Relaxed structures: BaY2NiO5

Films of BaY2NiO5 with (100) faces were cut to different thicknesses. Each has the bulk's composition, and bare surfaces. The in-plane lattice was held at the bulk's, and all atoms relaxed.

BaY2NiO5 (Immm), spin-polarized, not the ground state, relaxed in HSE06:
{"group": "Immm", "cell": {"a": 3.763, "b": 5.747, "c": 11.317}, "sites": [["Ba", "2a", 0, 0, 0], ["Ni", "2c", 0, 0, 0.5], ["O", "2d", 0, 0.5, 0], ["O", "8l", 0, 0.2403, 0.3506], ["Y", "4j", 0, 0.5, 0.2028]]}

BaY2NiO5 (Immm), spin-polarized, not the ground state, relaxed in PBEsol (doubtful):
{"group": "Immm", "cell": {"a": 3.719, "b": 5.7, "c": 11.241}, "sites": [["Ba", "2a", 0, 0, 0], ["Ni", "2c", 0, 0, 0.5], ["O", "2d", 0, 0.5, 0], ["O", "8l", 0, 0.2403, 0.3517], ["Y", "4j", 0, 0.5, 0.2018]]}

BaY2NiO5 (Immm), spin-polarized, not the ground state, relaxed in r2SCAN:
{"group": "Immm", "cell": {"a": 3.765, "b": 5.758, "c": 11.333}, "sites": [["Ba", "2a", 0, 0, 0], ["Ni", "2c", 0, 0, 0.5], ["O", "2d", 0, 0.5, 0], ["O", "8l", 0, 0.2402, 0.3509], ["Y", "4j", 0, 0.5, 0.2025]]}

The (100) surface of BaY2NiO5 (Immm), 3.7 Å film, spin-polarized, not the ground state, relaxed in HSE06:
18
Lattice="11.317 0 0 0 5.7471 0 0 0 14.8634" pbc="T T F"
O 5.658 0 6.116
Y 3.281 0 6.635
Y 8.036 0 6.635
O 1.624 1.489 6.743
O 9.693 1.489 6.743
Ni 0 2.874 6.699
O 1.624 4.258 6.743
O 9.693 4.258 6.743
Ba 5.658 2.874 6.82
Ba 0 0 8.043
O 4.035 1.384 8.12
O 7.282 1.384 8.12
O 4.035 4.363 8.12
O 7.282 4.363 8.12
Ni 5.658 0 8.164
Y 2.377 2.874 8.228
Y 8.94 2.874 8.228
O 0 2.874 8.747

The (100) surface of BaY2NiO5 (Immm), 3.7 Å film, spin-polarized, not the ground state, relaxed in PBEsol:
18
Lattice="11.24 0 0 0 5.7 0 0 0 14.8634" pbc="T T F"
O 5.62 0 6.092
Y 3.258 0 6.622
Y 7.982 0 6.622
Ni 0 2.85 6.749
O 1.603 1.481 6.75
O 9.636 1.481 6.75
Ba 5.62 2.85 6.815
O 1.603 4.219 6.75
O 9.636 4.219 6.75
Ba 0 0 8.049
Ni 5.62 0 8.115
O 4.016 1.369 8.113
O 7.223 1.369 8.113
O 4.016 4.331 8.113
O 7.223 4.331 8.113
Y 2.362 2.85 8.241
Y 8.878 2.85 8.241
O 0 2.85 8.771

The (100) surface of BaY2NiO5 (Immm), 3.7 Å film, spin-polarized, not the ground state, relaxed in r2SCAN:
18
Lattice="11.3322 0 0 0 5.7581 0 0 0 14.8634" pbc="T T F"
O 5.666 0 6.097
Y 3.28 0 6.624
Y 8.053 0 6.624
Ni 0 2.879 6.724
O 1.618 1.496 6.75
O 9.714 1.496 6.75
Ba 5.666 2.879 6.791
O 1.618 4.262 6.75
O 9.714 4.262 6.75
Ba 0 0 8.072
Ni 5.666 0 8.139
O 4.048 1.383 8.113
O 7.284 1.383 8.113
O 4.048 4.375 8.113
O 7.284 4.375 8.113
Y 2.387 2.879 8.24
Y 8.946 2.879 8.24
O 0 2.879 8.766

The (100) surface of BaY2NiO5 (Immm), 5.6 Å film, spin-polarized, not the ground state, relaxed in HSE06:
27
Lattice="11.317 0 0 0 5.7471 0 0 0 16.7268" pbc="T T F"
O 5.658 0 6.204
Ni 0 2.874 6.458
Y 3.203 0 6.615
Y 8.114 0 6.615
O 1.739 1.488 6.638
O 9.578 1.488 6.638
O 1.739 4.259 6.638
O 9.578 4.259 6.638
Ba 5.658 2.874 6.663
Ba 0 0 8.363
Ni 5.658 0 8.363
O 4.098 1.384 8.363
O 7.219 1.384 8.363
O 0 2.874 8.363
Y 2.256 2.874 8.363
Y 9.061 2.874 8.363
O 4.098 4.363 8.363
O 7.219 4.363 8.363
Y 3.203 0 10.112
Y 8.114 0 10.112
O 1.739 1.488 10.088
O 9.578 1.488 10.088
Ba 5.658 2.874 10.064
O 1.739 4.259 10.088
O 9.578 4.259 10.088
Ni 0 2.874 10.268
O 5.658 0 10.523

The (100) surface of BaY2NiO5 (Immm), 5.6 Å film, spin-polarized, not the ground state, relaxed in PBEsol:
27
Lattice="11.24 0 0 0 5.7 0 0 0 16.7268" pbc="T T F"
O 5.62 0 6.219
Ni 0 2.85 6.471
Y 3.185 0 6.618
Y 8.055 0 6.618
O 1.711 1.479 6.64
O 9.529 1.479 6.64
O 1.711 4.221 6.64
O 9.529 4.221 6.64
Ba 5.62 2.85 6.678
Ba 0 0 8.363
Ni 5.62 0 8.363
O 4.068 1.37 8.363
O 7.172 1.37 8.363
O 0 2.85 8.363
Y 2.238 2.85 8.363
Y 9.002 2.85 8.363
O 4.068 4.33 8.363
O 7.172 4.33 8.363
Ba 5.62 2.85 10.049
Y 3.185 0 10.109
Y 8.055 0 10.109
O 1.711 1.479 10.087
O 9.529 1.479 10.087
O 1.711 4.221 10.087
O 9.529 4.221 10.087
Ni 0 2.85 10.256
O 5.62 0 10.508

The (100) surface of BaY2NiO5 (Immm), 5.6 Å film, spin-polarized, not the ground state, relaxed in r2SCAN:
27
Lattice="11.3322 0 0 0 5.7581 0 0 0 16.7268" pbc="T T F"
O 5.666 0 6.205
Ni 0 2.879 6.459
Y 3.208 0 6.607
Y 8.124 0 6.607
O 1.733 1.493 6.635
O 9.599 1.493 6.635
O 1.733 4.265 6.635
O 9.599 4.265 6.635
Ba 5.666 2.879 6.652
Ba 0 0 8.363
Ni 5.666 0 8.363
O 4.103 1.382 8.363
O 7.229 1.382 8.363
O 0 2.879 8.363
Y 2.262 2.879 8.363
Y 9.07 2.879 8.363
O 4.103 4.376 8.363
O 7.229 4.376 8.363
Y 3.208 0 10.12
Y 8.124 0 10.12
O 1.733 1.493 10.092
O 9.599 1.493 10.092
Ba 5.666 2.879 10.075
O 1.733 4.265 10.092
O 9.599 4.265 10.092
Ni 0 2.879 10.268
O 5.666 0 10.522

The (100) surface of BaY2NiO5 (Immm), 7.5 Å film, spin-polarized, not the ground state, relaxed in HSE06:
36
Lattice="11.317 0 0 0 5.7471 0 0 0 18.5902" pbc="T T F"
O 5.658 0 6.188
Ni 0 2.874 6.463
Y 3.246 0 6.624
Y 8.071 0 6.624
O 1.689 1.487 6.637
O 9.628 1.487 6.637
O 1.689 4.26 6.637
O 9.628 4.26 6.637
Ba 5.658 2.874 6.884
Ba 0 0 7.971
Ni 5.658 0 8.243
O 3.991 1.368 8.284
O 7.326 1.368 8.284
Y 2.254 2.874 8.32
Y 9.063 2.874 8.32
O 3.991 4.379 8.284
O 7.326 4.379 8.284
O 0 2.874 8.404
O 5.658 0 10.186
Y 3.405 0 10.27
Y 7.912 0 10.27
O 1.667 1.506 10.306
O 9.65 1.506 10.306
Ni 0 2.874 10.347
O 1.667 4.241 10.306
O 9.65 4.241 10.306
Ba 5.658 2.874 10.619
Ba 0 0 11.706
O 3.97 1.386 11.953
O 7.347 1.386 11.953
Y 2.412 2.874 11.966
Y 8.905 2.874 11.966
O 3.97 4.361 11.953
O 7.347 4.361 11.953
Ni 5.658 0 12.127
O 0 2.874 12.402

The (100) surface of BaY2NiO5 (Immm), 7.5 Å film, spin-polarized, not the ground state, relaxed in PBEsol:
36
Lattice="11.24 0 0 0 5.7 0 0 0 18.5902" pbc="T T F"
O 5.62 0 6.188
Ni 0 2.85 6.502
Y 3.23 0 6.625
Y 8.01 0 6.625
O 1.671 1.48 6.651
O 9.569 1.48 6.651
O 1.671 4.22 6.651
O 9.569 4.22 6.651
Ba 5.62 2.85 6.9
Ba 0 0 7.986
Ni 5.62 0 8.219
O 3.97 1.356 8.291
O 7.27 1.356 8.291
Y 2.236 2.85 8.336
Y 9.004 2.85 8.336
O 3.97 4.344 8.291
O 7.27 4.344 8.291
O 0 2.85 8.426
O 5.62 0 10.165
Y 3.384 0 10.254
Y 7.856 0 10.254
O 1.65 1.494 10.3
O 9.59 1.494 10.3
O 1.65 4.206 10.3
O 9.59 4.206 10.3
Ni 0 2.85 10.371
Ba 5.62 2.85 10.604
Ba 0 0 11.69
O 3.949 1.37 11.939
O 7.291 1.37 11.939
O 3.949 4.33 11.939
O 7.291 4.33 11.939
Y 2.39 2.85 11.965
Y 8.85 2.85 11.965
Ni 5.62 0 12.088
O 0 2.85 12.402

The (100) surface of BaY2NiO5 (Immm), 7.5 Å film, spin-polarized, not the ground state, relaxed in r2SCAN:
36
Lattice="11.3322 0 0 0 5.7581 0 0 0 18.5902" pbc="T T F"
O 5.666 0 6.18
Ni 0 2.879 6.475
Y 3.248 0 6.616
Y 8.084 0 6.616
O 1.686 1.493 6.64
O 9.646 1.493 6.64
O 1.686 4.265 6.64
O 9.646 4.265 6.64
Ba 5.666 2.879 6.86
Ba 0 0 8.005
Ni 5.666 0 8.231
O 4.003 1.37 8.286
O 7.33 1.37 8.286
Y 2.258 2.879 8.327
Y 9.074 2.879 8.327
O 4.003 4.388 8.286
O 7.33 4.388 8.286
O 0 2.879 8.412
O 5.666 0 10.178
Y 3.408 0 10.264
Y 7.924 0 10.264
O 1.663 1.509 10.304
O 9.669 1.509 10.304
O 1.663 4.249 10.304
O 9.669 4.249 10.304
Ni 0 2.879 10.359
Ba 5.666 2.879 10.585
Ba 0 0 11.73
O 3.98 1.386 11.95
O 7.352 1.386 11.95
Y 2.418 2.879 11.974
Y 8.914 2.879 11.974
O 3.98 4.372 11.95
O 7.352 4.372 11.95
Ni 5.666 0 12.115
O 0 2.879 12.41
